CeBa2NbO6 (P4/mmm)

This crystal was modelled from LaPb2NbO6 (P4/mmm; itself made from PbZrO3 by substitution) by replacing Pb by Ba, then replacing La by Ce.

How was it computed?
Structure relaxed by PBE in the program VASP. Relaxed separately: the machine-learned potential SevenNet-l3i5.

Computing times, on virtual CPUs of a shared server
Method | k-points | One run
PBE (VASP) | 8×8×4 | 5.9 min on 6 CPUs
SevenNet-l3i5 | n/a | under 1 s on 1 CPU
One run is the wall time to compute the 10-atom cell from scratch, at fixed geometry with those k-points, plus any analysis of its bands, orbitals and charges, which differs between methods.

A machine-learned potential finds that this structure, once disturbed, distorts and gains at least 29 meV per atom. The density of states is a broadened average over interpolated bands, and can be 20% or more from the value at the Fermi level itself. The orbitals' densities at the program's own Fermi level add up to more than the PBE density of states. Two such values in three are over 10% too low, and some by half. PBE often misses the gap of magnetic compounds like this one. The spins were started parallel, and another order may lie lower.

Where are the atoms?
The crystal is tetragonal, P4/mmm (No. 123), with a = 4.318 Å, c = 8.682 Å. Its sites are O 2g (0, 0, 0.225), 2f (0, 1/2, 0), 2e (0, 1/2, 1/2); Nb 1a (0, 0, 0); Ce 1b (0, 0, 1/2); Ba 2h (1/2, 1/2, 0.230).

What does the calculation predict?
Property | Method and value
Formation energy (eV/atom) | PBE gives −2.977, SevenNet-l3i5 gives −2.923
Spin moment per atom (μB) | PBE gives 0.03
Volume per atom (Å³) | PBE gives 16.19, SevenNet-l3i5 gives 16.26
Bulk modulus (GPa) | SevenNet-l3i5 gives 123
Density of states at E_F (states/eV per atom) | PBE gives 0.47

It has no band gap in PBE, and the states at the Fermi level are mainly Ce f and Nb d.

What is known of its stability?
At 0 K, SevenNet-l3i5 finds it unstable, with imaginary vibration at the zone centre (down to 113i cm⁻¹).